Nb3TaCo12 (R-3m)

Nb3TaCo12 was modelled from Ti3TaCo12 (R-3m; itself made from TiCo3 by substitution) by replacing Ti by Nb.

The geometry is from LDA (VASP, 450 eV cutoff) under symmetry constraints. Values from the machine-learned potential SevenNet-0 follow a separate relaxation.

Computing times, on virtual CPUs of a shared server
Method | k-points | One run
LDA (VASP) | 7×7×7 | 2.5 min on 6 CPUs
SevenNet-0 | n/a | under 1 s on 1 CPU
One run is the wall time to compute the 16-atom cell from scratch, at fixed geometry with those k-points, plus any analysis of its bands, orbitals and charges, which differs between methods.

The density of states is a broadened average over interpolated bands, and can be 20% or more from the value at the Fermi level itself. The properties listed below are for a state with no moment on Co.

Method | Formation energy (eV/atom) | Volume per atom (Å³) | Bulk modulus (GPa) | Density of states within 0.4 eV of E_F (states/eV per atom)
LDA | −0.294 | 11.25 | n/a | 1.04
SevenNet-0 | −0.183 | 12.13 | 224 | n/a

It has no band gap in LDA, and the states at the Fermi level are mainly Co d.

At 0 K, SevenNet-0 finds no imaginary vibration in a supercell of 64 atoms.

data_Nb3TaCo12
_symmetry_space_group_name_H-M 'R-3m'
_symmetry_Int_Tables_number 166
_cell_length_a 5.03
_cell_length_b 5.03
_cell_length_c 24.642
_cell_angle_alpha 90
_cell_angle_beta 90
_cell_angle_gamma 120
loop_
_atom_site_label
_atom_site_fract_x
_atom_site_fract_y
_atom_site_fract_z
Nb1 0 0 0.2499
Nb2 0 0 0.5
Co1 0 0.5 0
Co2 0.1668 0.3335 0.0834
Co3 0 0.5 0.5
Ta1 0 0 0